Cubic TaWMoNi from first principles

This crystal was built from TiWMoNi (F-43m; itself made from Ti2MoAl by substitution) by replacing Ti by Ta.

How was it computed?
PBE: plane-wave DFT (GPAW), gave the structure
MACE-MPA-0: machine-learned potential, relaxed for itself
LAK: meta-GGA DFT (VASP), at the PBE geometry

Computing times, on virtual CPUs of a shared server
Method | k-points | One run
PBE (GPAW) | 10×10×10 | 2.5 min on 2 CPUs
LAK (VASP) | 10×10×10 | not given
MACE-MPA-0 | n/a | under 1 s on 1 CPU
One run is the wall time to compute the 4-atom cell from scratch, at fixed geometry with those k-points, plus any analysis of its bands, orbitals and charges, which differs between methods.

The density of states is a broadened average over interpolated bands, and can be 20% or more from the value at the Fermi level itself. The properties listed below are for a state with no moment on Ni. The Fermi velocity is from interpolated bands, which at times puts it 10 to 20% too low.

Where are the atoms?
The crystal is cubic (F-43m). Its primitive cell in extended XYZ format, in Å:
4
Lattice="0 3.1289 3.1289 3.1289 0 3.1289 3.1289 3.1289 0" pbc="T T T"
Ta 4.693 4.693 4.693
Ni 3.129 3.129 3.129
Mo 0 0 0
W 1.564 1.564 1.564

What is known of its stability?
At 0 K, MACE-MPA-0 finds no imaginary vibration in a supercell of 32 atoms. In PBE it is unstable against its elements.

What does the calculation predict?
Property | PBE | MACE-MPA-0 | LAK
Formation energy (eV/atom) | 0.072 | 0.048 | n/a
Volume per atom (Å³) | 15.32 | 15.16 | n/a
Bulk modulus (GPa) | n/a | 253 | n/a
Density of states at E_F (states/eV per atom) | 1.13 | n/a | 0.99
Mean Fermi velocity (10⁵ m/s) | 2.8 | n/a | 3.1

It has no band gap in PBE, and the states at the Fermi level are mainly Ni d and W d.